Relaxed structures: PtSeTe

In PtSeTe, every Pt atom was replaced by Zr, Sn or W. Each began in the structure of PtSeTe, and the atoms and the lattice relaxed within its symmetry.

ZrSeTe (P3m1), relaxed in rev-vdW-DF2 (VASP):
{"group": "P3m1", "cell": {"a": 3.846, "c": 6.462}, "sites": [["Se", "1a", 0, 0, 0.7466], ["Te", "1c", "2/3", "1/3", 0.2732], ["Zr", "1b", "1/3", "2/3", 0.9803]]}

WSeTe (P3m1), unstable to distortion according to a learned potential, relaxed in rev-vdW-DF2 (VASP):
{"group": "P3m1", "cell": {"a": 3.396, "c": 6.907}, "sites": [["Se", "1a", 0, 0, 0.7481], ["Te", "1c", "2/3", "1/3", 0.2668], ["W", "1b", "1/3", "2/3", 0.9851]]}
